Relaxed structures: MgBi2

One point defect at a time was put into MgBi2: Bi-on-Mg antisite; Bi vacancy (12-fold site). The perfect cell has 36 atoms. Its lattice was held, and the atoms relaxed.

MgBi2 (C2/m), relaxed in r2SCAN:
{"group": "C2/m", "cell": {"a": 11.491, "b": 3.456, "c": 9.918, "beta": 117.15}, "sites": [["Bi", "4i", 0.0209, 0.5, 0.8494], ["Bi", "4i", 0.1528, 0, 0.5723], ["Mg", "4i", 0.207, 0, 0.1279]]}

A neutral Bi-on-Mg antisite in MgBi2 (C2/m), 36-atom cell, relaxed in r2SCAN (doubtful: the cells may differ in a second way, such as a distortion that only some of them made, so their differences needn't come from the stated change):
36
Lattice="1.4025 5.1845 8.7979 1.4025 -5.1845 8.7979 11.4881 0 -0.2384" pbc="T T T"
Bi 5.003 0 1.175
Bi 1.96 0 1.567
Bi 8.101 0 3.441
Bi 1.893 -2.03 4.031
Bi 1.893 2.03 4.031
Bi 10.905 0 4.861
Bi 4.86 -1.657 4.961
Bi 4.86 1.657 4.961
Bi 8.034 -1.673 7.241
Bi 8.034 1.673 7.241
Bi 2.288 -3.409 7.436
Bi 2.291 0 7.432
Bi 2.288 3.409 7.436
Mg 11.043 -1.736 7.455
Mg 11.043 1.736 7.455
Mg 5.354 -3.397 7.558
Mg 5.318 0 7.571
Mg 5.354 3.397 7.558
Mg 8.963 -3.444 9.6
Mg 8.963 3.444 9.6
Mg 8.968 0 9.742
Mg 3.184 -1.727 9.888
Bi 11.978 0 9.944
Mg 3.184 1.727 9.888
Bi 11.917 -3.378 9.952
Bi 6.237 -1.697 10.007
Bi 6.237 1.697 10.007
Bi 11.917 3.378 9.952
Bi 9.124 -1.847 12.32
Bi 4.045 0 12.329
Bi 9.124 1.847 12.32
Bi 11.92 -1.63 13.708
Bi 11.92 1.63 13.708
Bi 6.819 0 13.782
Bi 9.625 0 15.93
Mg 12.626 0 16.343

A neutral Bi-on-Mg antisite in MgBi2 (C2/m), 36-atom cell, relaxed in PBEsol:
36
Lattice="1.5389 5.1349 8.5992 1.5389 -5.1349 8.5992 11.3649 0 -0.0351" pbc="T T T"
Bi 1.813 0 0.972
Bi 4.942 0 1.467
Bi 7.665 0 3.681
Bi 1.945 -1.828 3.827
Bi 1.945 1.828 3.827
Bi 4.946 -1.65 4.895
Bi 4.946 1.65 4.895
Bi 10.638 0 4.98
Bi 2.456 -3.339 6.905
Bi 2.456 3.339 6.905
Bi 8.131 -1.678 7.094
Bi 8.131 1.678 7.094
Bi 2.417 0 7.229
Mg 5.491 -3.396 7.524
Mg 5.437 0 7.524
Mg 5.491 3.396 7.524
Mg 11.141 -1.742 7.583
Mg 11.141 1.742 7.583
Mg 8.967 -3.378 9.552
Mg 3.268 -1.777 9.622
Mg 9.006 0 9.57
Mg 3.268 1.777 9.622
Mg 8.967 3.378 9.552
Bi 6.295 -1.673 10.003
Bi 12.041 0 10.032
Bi 6.295 1.673 10.003
Bi 11.88 -3.371 10.154
Bi 11.88 3.371 10.154
Bi 4.051 0 12.137
Bi 9.447 -1.717 12.166
Bi 9.447 1.717 12.166
Bi 6.936 0 13.512
Bi 12.265 -1.642 13.592
Bi 12.265 1.642 13.592
Bi 9.762 0 15.724
Mg 12.801 0 16.272

A neutral Bi vacancy (12-fold site) in MgBi2 (C2/m), 36-atom cell, relaxed in r2SCAN (doubtful: the cells may differ in a second way, such as a distortion that only some of them made, so their differences needn't come from the stated change):
35
Lattice="1.4025 5.1845 8.7979 1.4025 -5.1845 8.7979 11.4881 0 -0.2384" pbc="T T T"
Bi 4.796 0 1.084
Mg 1.513 0 1.231
Bi 6.875 0 3.401
Bi 1.714 -1.726 3.817
Bi 1.714 1.726 3.817
Bi 4.658 -1.631 4.963
Bi 4.658 1.631 4.963
Bi 8.457 -1.576 6.992
Bi 8.457 1.576 6.992
Bi 2.685 -3.604 7.377
Mg 5.766 -3.218 7.355
Mg 5.766 3.218 7.355
Bi 2.685 3.604 7.377
Bi 2.033 0 7.489
Mg 5.032 0 7.552
Mg 11.357 -2.025 7.781
Mg 11.357 2.025 7.781
Mg 8.759 -3.212 9.624
Mg 9.086 0 9.604
Mg 8.759 3.212 9.624
Mg 2.993 -1.935 9.895
Bi 6.121 -1.568 9.93
Bi 6.121 1.568 9.93
Mg 2.993 1.935 9.895
Bi 12.083 0 10.095
Bi 11.621 -3.598 10.408
Bi 11.621 3.598 10.408
Bi 4.181 0 12.108
Bi 9.363 -1.6 12.321
Bi 9.363 1.6 12.321
Bi 6.922 0 13.718
Bi 12.229 -1.598 13.874
Bi 12.229 1.598 13.874
Bi 9.683 0 16.119
Mg 12.846 0 16.541

A neutral Bi vacancy (12-fold site) in MgBi2 (C2/m), 36-atom cell, relaxed in PBEsol:
35
Lattice="1.5389 5.1349 8.5992 1.5389 -5.1349 8.5992 11.3649 0 -0.0351" pbc="T T T"
Mg 1.742 0 1.064
Bi 4.797 0 1.416
Bi 1.894 -1.652 3.725
Bi 7.252 0 3.7
Bi 1.894 1.652 3.725
Bi 4.813 -1.785 4.967
Bi 4.813 1.785 4.967
Bi 8.292 -1.661 6.879
Bi 8.292 1.661 6.879
Bi 2.526 -3.46 7.192
Bi 2.372 0 7.244
Bi 2.526 3.46 7.192
Mg 5.471 0 7.445
Mg 5.576 -3.381 7.515
Mg 5.576 3.381 7.515
Mg 11.234 -1.777 7.619
Mg 11.234 1.777 7.619
Mg 8.924 -3.36 9.529
Mg 9.019 0 9.501
Mg 8.924 3.36 9.529
Mg 3.294 -1.774 9.68
Mg 3.294 1.774 9.68
Bi 6.331 -1.622 9.981
Bi 6.331 1.622 9.981
Bi 12.019 0 10.07
Bi 11.894 -3.428 10.174
Bi 11.894 3.428 10.174
Bi 9.537 -1.734 12.166
Bi 3.826 0 12.217
Bi 9.537 1.734 12.166
Bi 6.804 0 13.405
Bi 12.399 -1.696 13.592
Bi 12.399 1.696 13.592
Bi 9.744 0 15.692
Mg 12.746 0 16.264
